Relaxed structures: NbMoN2

Biaxial strain was applied to NbMoN2 in the (001) plane. Positive strain is tensile. Indices refer to the conventional cell of the ordered crystal (Imm2). On the hexagonal axes of the simpler crystal in which Nb and Mo aren't told apart, (001) is of the type {10-10}. The atoms and the rest of the lattice relaxed, so that the only stress is the imposed one.

NbMoN2 (Imm2), relaxed in r2SCAN (VASP):
{"group": "Imm2", "cell": {"a": 2.915, "b": 11.414, "c": 5.035}, "sites": [["Mo", "4d", 0, 0.1245, 0.3333], ["N", "2a", 0, 0, 0.6672], ["N", "2b", 0, 0.5, 0.6666], ["N", "4d", 0, 0.2504, 0.6671], ["Nb", "4d", 0, 0.3744, 0.3328]]}

NbMoN2 (Imm2), relaxed in PBEsol (VASP):
{"group": "Imm2", "cell": {"a": 2.894, "b": 11.338, "c": 5.003}, "sites": [["Mo", "4d", 0, 0.3754, 0.6666], ["N", "2a", 0, 0, 0.3326], ["N", "2b", 0, 0.5, 0.3339], ["N", "4d", 0, 0.2494, 0.333], ["Nb", "4d", 0, 0.1255, 0.6672]]}

NbMoN2 (Imm2), relaxed in PBE (SIESTA):
{"group": "Imm2", "cell": {"a": 2.926, "b": 11.46, "c": 5.057}, "sites": [["Mo", "4d", 0, 0.3754, 0.6667], ["N", "2a", 0, 0, 0.3328], ["N", "2b", 0, 0.5, 0.3335], ["N", "4d", 0, 0.2494, 0.3331], ["Nb", "4d", 0, 0.1256, 0.6671]]}

NbMoN2 (Imm2), -1.5% biaxial strain in the (001) plane, relaxed in r2SCAN (VASP):
{"group": "Imm2", "cell": {"a": 2.871, "b": 11.242, "c": 5.082}, "sites": [["Mo", "4d", 0, 0.1245, 0.6662], ["N", "2a", 0, 0, 0.3337], ["N", "2b", 0, 0.5, 0.3337], ["N", "4d", 0, 0.2509, 0.3335], ["Nb", "4d", 0, 0.3744, 0.6667]]}

NbMoN2 (Imm2), -1.5% biaxial strain in the (001) plane, relaxed in PBEsol (VASP):
{"group": "Imm2", "cell": {"a": 2.851, "b": 11.168, "c": 5.05}, "sites": [["Mo", "4d", 0, 0.1247, 0.666], ["N", "2a", 0, 0, 0.3348], ["N", "2b", 0, 0.5, 0.3329], ["N", "4d", 0, 0.251, 0.3336], ["Nb", "4d", 0, 0.3745, 0.6665]]}

NbMoN2 (Imm2), +1.5% biaxial strain in the (001) plane, relaxed in r2SCAN (VASP):
{"group": "Imm2", "cell": {"a": 2.959, "b": 11.585, "c": 4.99}, "sites": [["Mo", "4d", 0, 0.1245, 0.333], ["N", "2a", 0, 0, 0.6675], ["N", "2b", 0, 0.5, 0.6667], ["N", "4d", 0, 0.2499, 0.6674], ["Nb", "4d", 0, 0.3744, 0.3325]]}

NbMoN2 (Imm2), +1.5% biaxial strain in the (001) plane, relaxed in PBEsol (VASP):
{"group": "Imm2", "cell": {"a": 2.938, "b": 11.508, "c": 4.958}, "sites": [["Mo", "4d", 0, 0.1246, 0.333], ["N", "2a", 0, 0, 0.6667], ["N", "2b", 0, 0.5, 0.6676], ["N", "4d", 0, 0.2502, 0.6674], ["Nb", "4d", 0, 0.3745, 0.3325]]}

NbMoN2 (Imm2), +3% biaxial strain in the (001) plane, relaxed in r2SCAN (VASP):
{"group": "Imm2", "cell": {"a": 3.003, "b": 11.756, "c": 4.948}, "sites": [["Mo", "4d", 0, 0.1244, 0.667], ["N", "2a", 0, 0, 0.3324], ["N", "2b", 0, 0.5, 0.3333], ["N", "4d", 0, 0.2493, 0.3326], ["Nb", "4d", 0, 0.3743, 0.6675]]}

NbMoN2 (Imm2), +3% biaxial strain in the (001) plane, relaxed in PBEsol (VASP):
{"group": "Imm2", "cell": {"a": 2.981, "b": 11.678, "c": 4.916}, "sites": [["Mo", "4d", 0, 0.1245, 0.6671], ["N", "2a", 0, 0, 0.3331], ["N", "2b", 0, 0.5, 0.3324], ["N", "4d", 0, 0.2497, 0.3325], ["Nb", "4d", 0, 0.3744, 0.6676]]}

NbMoN2 (Imm2), +3% biaxial strain in the (001) plane, relaxed in PBE (SIESTA):
{"group": "Imm2", "cell": {"a": 3.014, "b": 11.804, "c": 4.972}, "sites": [["Mo", "4d", 0, 0.3756, 0.667], ["N", "2a", 0, 0, 0.3326], ["N", "2b", 0, 0.5, 0.333], ["N", "4d", 0, 0.2505, 0.3328], ["Nb", "4d", 0, 0.1256, 0.6675]]}

NbMoN2 (Imm2), +3% biaxial strain in the (001) plane, other dimensions held, relaxed in r2SCAN (VASP):
{"group": "Imm2", "cell": {"a": 3.003, "b": 11.756, "c": 5.035}, "sites": [["Mo", "4d", 0, 0.1244, 0.3333], ["N", "2a", 0, 0, 0.6676], ["N", "2b", 0, 0.5, 0.6663], ["N", "4d", 0, 0.2495, 0.667], ["Nb", "4d", 0, 0.3743, 0.3328]]}

NbMoN2 (Imm2), +3% biaxial strain in the (001) plane, other dimensions held, relaxed in PBEsol (VASP):
{"group": "Imm2", "cell": {"a": 2.981, "b": 11.678, "c": 5.003}, "sites": [["Mo", "4d", 0, 0.1245, 0.6667], ["N", "2a", 0, 0, 0.3332], ["N", "2b", 0, 0.5, 0.3329], ["N", "4d", 0, 0.2499, 0.333], ["Nb", "4d", 0, 0.3744, 0.6673]]}
